TiCoAgAl (P4mm)

The starting structure is that of NiAl (Pm-3m), with Ni replaced by equal parts of Co and Ag and half of the Al replaced by Ti in one ordered arrangement.

Method
VASP relaxed the cell in PBEsol, with PBE PAW potentials (Al, Ti_sv, Co, Ag), a 450 eV cutoff, Gaussian smearing of 0.1 eV. A copy was also relaxed with the machine-learned potential MACE-MPA-0.

Computing times, on virtual CPUs of a shared server
Method | k-points | One run
PBEsol (VASP) | 13×13×5 | 45 s on 1 CPU
SCAN (VASP) | 13×13×5 | 3.1 min on 2 CPUs
MACE-MPA-0 | n/a | under 1 s on 1 CPU
One run is the wall time to compute the 4-atom cell from scratch, at fixed geometry with those k-points, plus any analysis of its bands, orbitals and charges, which differs between methods.

The density of states is a broadened average over interpolated bands, and can be 20% or more from the value at the Fermi level itself. The properties listed below are for a state with no moment on Co. The Fermi velocity is from interpolated bands, which at times puts it 10 to 20% too low.

Structure
The crystal is tetragonal (P4mm). Its primitive cell in POSCAR format:
TiCoAgAl
1.0
-2.8399 0 0
0 -2.8399 0
0 0 6.946
Al Ti Co Ag
1 1 1 1
Direct
0.5 0.5 0.7859
0.5 0.5 0.2088
0 0 0.9899
0 0 0.5154

Properties
Property | PBEsol | MACE-MPA-0
Formation energy (eV/atom) | −0.312 | −0.287
Volume per atom (Å³) | 14.01 | 14.62
Bulk modulus (GPa) | 145 | 124
Density of states at E_F (states/eV per atom) | 0.88 | n/a
Shear modulus (GPa) | 56 | 53
Debye temperature from elasticity (K) | 386 | 380
Highest phonon at Γ (cm⁻¹) | 317 | 291
Mean Fermi velocity (10⁵ m/s) | 2.5 | n/a

It has no band gap in PBEsol, and the states at the Fermi level are mainly Ti d and Co d. With 18×18×7 k-points in place of 13×13×5, PBEsol gives a mean Fermi velocity of 2.7 × 10⁵ m/s. The force field EAM disagrees on the volume per atom, giving 15.74 Å³.

Stability
At 0 K, PBEsol finds no imaginary vibration at the zone centre.